Relaxed structures: Rb2SnH5F

In Rb2SnH5F, every Rb atom was replaced by Na, K, Cs or Tl. Each began in the structure of Rb2SnH5F, and the atoms and the lattice relaxed within its symmetry.

Rb2SnH5F (I4mm), relaxed in r2SCAN (VASP):
{"group": "I4mm", "cell": {"a": 5.886, "c": 9.093}, "sites": [["F", "2a", 0, 0, 0.4726], ["H", "2a", 0, 0, 0.0314], ["H", "8c", 0.22, 0.22, 0.247], ["Rb", "4b", 0, 0.5, 0.4927], ["Sn", "2a", 0, 0, 0.2331]]}

Rb2SnH5F (I4mm), relaxed in optPBE-vdW (VASP):
{"group": "I4mm", "cell": {"a": 5.921, "c": 9.225}, "sites": [["F", "2a", 0, 0, 0.4747], ["H", "2a", 0, 0, 0.0315], ["H", "8c", 0.221, 0.221, 0.2471], ["Rb", "4b", 0, 0.5, 0.4916], ["Sn", "2a", 0, 0, 0.2325]]}

Na2SnH5F (I4mm), unstable to distortion according to a learned potential, relaxed in PBEsol (VASP):
{"group": "I4mm", "cell": {"a": 4.992, "c": 8.859}, "sites": [["F", "2a", 0, 0, 0.488], ["H", "2a", 0, 0, 0.0248], ["H", "8c", 0.242, 0.242, 0.758], ["Na", "4b", 0, 0.5, 0.4663], ["Sn", "2a", 0, 0, 0.2332]]}

Na2SnH5F (I4mm), unstable to distortion according to a learned potential, relaxed in LDA (GPAW):
{"group": "I4mm", "cell": {"a": 4.847, "c": 8.637}, "sites": [["F", "2a", 0, 0, 0.4903], ["H", "2a", 0, 0, 0.0186], ["H", "8c", 0.235, 0.235, 0.7576], ["Na", "4b", 0, 0.5, 0.4696], ["Sn", "2a", 0, 0, 0.2318]]}

K2SnH5F (I4mm), relaxed in PBEsol (VASP):
{"group": "I4mm", "cell": {"a": 5.573, "c": 8.778}, "sites": [["F", "2a", 0, 0, 0.4818], ["H", "2a", 0, 0, 0.0224], ["H", "8c", 0.2332, 0.2332, 0.2481], ["K", "4b", 0, 0.5, 0.4909], ["Sn", "2a", 0, 0, 0.2321]]}

K2SnH5F (I4mm), relaxed in LDA (GPAW):
{"group": "I4mm", "cell": {"a": 5.402, "c": 8.475}, "sites": [["F", "2a", 0, 0, 0.486], ["H", "2a", 0, 0, 0.0155], ["H", "8c", 0.2396, 0.2396, 0.2485], ["K", "4b", 0, 0.5, 0.4917], ["Sn", "2a", 0, 0, 0.2315]]}

Cs2SnH5F (I4mm), relaxed in PBEsol (VASP):
{"group": "I4mm", "cell": {"a": 6.125, "c": 9.165}, "sites": [["Cs", "4b", 0, 0.5, 0.4942], ["F", "2a", 0, 0, 0.4711], ["H", "2a", 0, 0, 0.0322], ["H", "8c", 0.2125, 0.2125, 0.2465], ["Sn", "2a", 0, 0, 0.2329]]}

Cs2SnH5F (I4mm), relaxed in LDA (GPAW):
{"group": "I4mm", "cell": {"a": 5.98, "c": 8.931}, "sites": [["Cs", "4b", 0, 0.5, 0.4944], ["F", "2a", 0, 0, 0.4734], ["H", "2a", 0, 0, 0.0281], ["H", "8c", 0.2166, 0.2166, 0.2468], ["Sn", "2a", 0, 0, 0.2329]]}

Tl2SnH5F (I4mm), unstable to distortion according to a learned potential, relaxed in PBEsol (VASP):
{"group": "I4mm", "cell": {"a": 5.682, "c": 8.535}, "sites": [["F", "2a", 0, 0, 0.4894], ["H", "2a", 0, 0, 0.0183], ["H", "8c", 0.2293, 0.2293, 0.2593], ["Sn", "2a", 0, 0, 0.2322], ["Tl", "4b", 0, 0.5, 0.4666]]}

Tl2SnH5F (I4mm), unstable to distortion according to a learned potential, relaxed in LDA (GPAW):
{"group": "I4mm", "cell": {"a": 5.578, "c": 8.249}, "sites": [["F", "2a", 0, 0, 0.4927], ["H", "2a", 0, 0, 0.0106], ["H", "8c", 0.233, 0.233, 0.2589], ["Sn", "2a", 0, 0, 0.2312], ["Tl", "4b", 0, 0.5, 0.4702]]}

Tl2SnH5F (I4mm), unstable to distortion according to a learned potential, relaxed in optPBE-vdW (VASP):
{"group": "I4mm", "cell": {"a": 5.833, "c": 9.079}, "sites": [["F", "2a", 0, 0, 0.4812], ["H", "2a", 0, 0, 0.0312], ["H", "8c", 0.2241, 0.2241, 0.2569], ["Sn", "2a", 0, 0, 0.2336], ["Tl", "4b", 0, 0.5, 0.4683]]}

Cs2SnH5F (I4mm), held on the lattice of Rb2SnH5F, relaxed in r2SCAN (VASP):
{"group": "I4mm", "cell": {"a": 5.887, "c": 9.093}, "sites": [["Cs", "4b", 0, 0.5, 0.4933], ["F", "2a", 0, 0, 0.472], ["H", "2a", 0, 0, 0.0327], ["H", "8c", 0.219, 0.219, 0.2465], ["Sn", "2a", 0, 0, 0.2329]]}

Cs2SnH5F (I4mm), held on the lattice of Rb2SnH5F, relaxed in PBEsol (VASP):
{"group": "I4mm", "cell": {"a": 5.827, "c": 8.957}, "sites": [["Cs", "4b", 0, 0.5, 0.4935], ["F", "2a", 0, 0, 0.4763], ["H", "2a", 0, 0, 0.028], ["H", "8c", 0.2224, 0.2224, 0.2467], ["Sn", "2a", 0, 0, 0.2323]]}

Cs2SnH5F (I4mm), held on the lattice of Rb2SnH5F, relaxed in LDA (GPAW):
{"group": "I4mm", "cell": {"a": 5.669, "c": 8.684}, "sites": [["Cs", "4b", 0, 0.5, 0.4937], ["F", "2a", 0, 0, 0.4798], ["H", "2a", 0, 0, 0.0228], ["H", "8c", 0.2273, 0.2273, 0.247], ["Sn", "2a", 0, 0, 0.2323]]}
